Computed properties of InAl2NAsP (Pc)

This crystal was built from InAl2NAs2 (P3m1; itself made from AlAs by substitution) by making a 2 + 2 superlattice of As and P (11-20) planes (on the ordered crystal's own axes).

VASP relaxed the cell in r2SCAN, with PBE PAW potentials (N, Al, P, As, In_d), a 520 eV cutoff, Gaussian smearing of 0.02 eV. That geometry also served for the hybrid HSE06 (VASP). A copy was also relaxed with PBEsol (VASP).

Computing times, on virtual CPUs of a shared Intel Xeon server
Method | k-points | One run
r2SCAN (VASP) | 3×3×3 | 4.7 min on 4 CPUs
PBEsol (VASP) | 3×3×3 | 4.4 min on 2 CPUs
HSE06 (VASP) | 2×2×2 | 4.4 min on 16 CPUs
HSE12s (VASP) | 2×2×2 | 4.8 min on 16 CPUs
One run is the wall time to compute the 24-atom cell from scratch, at fixed geometry with those k-points, plus any analysis of its bands, orbitals and charges, which differs between methods.

The formation energy's elemental references include orthorhombic P. Optical values are for the mean permittivity over polarisations, from direct transitions, broadened by 0.1 eV or more, and lack excitons, local fields and phonons. They have a k-mesh of their own (4×4×4), which can leave them a few per cent off. In tests on transparent crystals, the index at 589 nm was typically 11% too high in PBEsol and 6% too high in r2SCAN.

Property | r2SCAN | HSE06 | PBEsol
Band gap (eV) | 0.00 | 0.36 | 0.00
Formation energy (eV/atom) | −0.527 | n/a | −0.367
Volume per atom (Å³) | 19.36 | n/a | 19.31
Reflectance at 589 nm (%) | 25.7 | n/a | 28.9
Refractive index at 589 nm | 3.03 | n/a | 3.28

It has no band gap in r2SCAN.

data_InAl2NAsP
_symmetry_space_group_name_H-M 'Pc'
_symmetry_Int_Tables_number 7
_cell_length_a 9.252
_cell_length_b 7.624
_cell_length_c 6.586
_cell_angle_alpha 90
_cell_angle_beta 90.04
_cell_angle_gamma 90
loop_
_atom_site_label
_atom_site_fract_x
_atom_site_fract_y
_atom_site_fract_z
N1 0.5653 0.3775 0.1673
N2 0.5651 0.1277 0.6661
Al1 0.0099 0.6191 0.0052
Al2 0.0044 0.131 0.9936
Al3 0.3633 0.3811 0.1706
Al4 0.3634 0.1316 0.6631
P1 0.9146 0.6215 0.3326
As1 0.9128 0.1283 0.3337
P2 0.266 0.6227 0
As2 0.2662 0.1269 0.0014
In1 0.6376 0.6246 0.3343
In2 0.6314 0.1252 0.3321